Relaxed structures: ZrO2

In ZrO2, every Zr atom was replaced by Ti, Sn or Hf. Each began in the structure of ZrO2, and the atoms and the lattice relaxed within its symmetry.

SnO2 (Fm-3m), unstable to distortion according to a learned potential, relaxed in r2SCAN (VASP):
{"group": "Fm-3m", "cell": {"a": 5.058}, "sites": [["O", "8c", 0.25, 0.25, 0.25], ["Sn", "4a", 0, 0, 0]]}

TiO2 (Fm-3m), held on the lattice of ZrO2, relaxed in PBEsol (Quantum ESPRESSO):
{"group": "Fm-3m", "cell": {"a": 5.061}, "sites": [["O", "8c", 0.25, 0.25, 0.25], ["Ti", "4a", 0, 0, 0]]}
